Monoclinic Zr4Nb2CN5 from first principles

The starting structure is that of ZrN (Fm-3m), with 1/6 of the N replaced by C and 1/3 of the Zr replaced by Nb in one ordered arrangement.

How was it computed?
The geometry is from PBEsol (Quantum ESPRESSO, 40 Ry cutoff) under symmetry constraints. Values from the machine-learned potential SevenNet-l3i5 follow a separate relaxation.

Computing times, on virtual CPUs of a shared server
Method | k-points | One run
PBEsol (Quantum ESPRESSO) | 6×10×4 | 5.1 min on 8 CPUs
SevenNet-l3i5 | n/a | under 1 s on 1 CPU
One run is the wall time to compute the 12-atom cell from scratch, at fixed geometry with those k-points, plus any analysis of its bands, orbitals and charges, which differs between methods.

The density of states is a broadened average over interpolated bands, and can be 20% or more from the value at the Fermi level itself. The formation energy's elemental references include diamond-cubic C.

Where are the atoms?
The crystal is monoclinic (Pm). Its primitive cell in extended XYZ format, in Å:
12
Lattice="0 -0.0256 5.5359 3.1901 0 0 0 7.7901 -0.0002" pbc="T T T"
C 0 5.218 3.712
N 0 7.764 5.531
N 1.595 0.012 2.766
N 1.595 2.537 4.615
N 1.595 5.212 0.907
N 0 2.545 1.85
Zr 0 6.494 1.862
Zr 0 3.891 5.523
Zr 1.595 1.283 0.902
Zr 1.595 3.87 2.811
Nb 1.595 6.504 4.557
Nb 0 1.231 3.714

What does the calculation predict?
Formation energy (eV/atom): PBEsol gives −1.592, SevenNet-l3i5 gives −1.365
Volume per atom (Å³): PBEsol gives 11.46, SevenNet-l3i5 gives 11.98
Bulk modulus (GPa): SevenNet-l3i5 gives 246
Density of states within 0.4 eV of E_F (states/eV per atom): PBEsol gives 0.34

It has no band gap in PBEsol, and the states at the Fermi level are mainly Zr d and Nb d.

What is known of its stability?
At 0 K, SevenNet-l3i5 finds it unstable, with imaginary vibration in a supercell of 24 atoms (down to 51i cm⁻¹).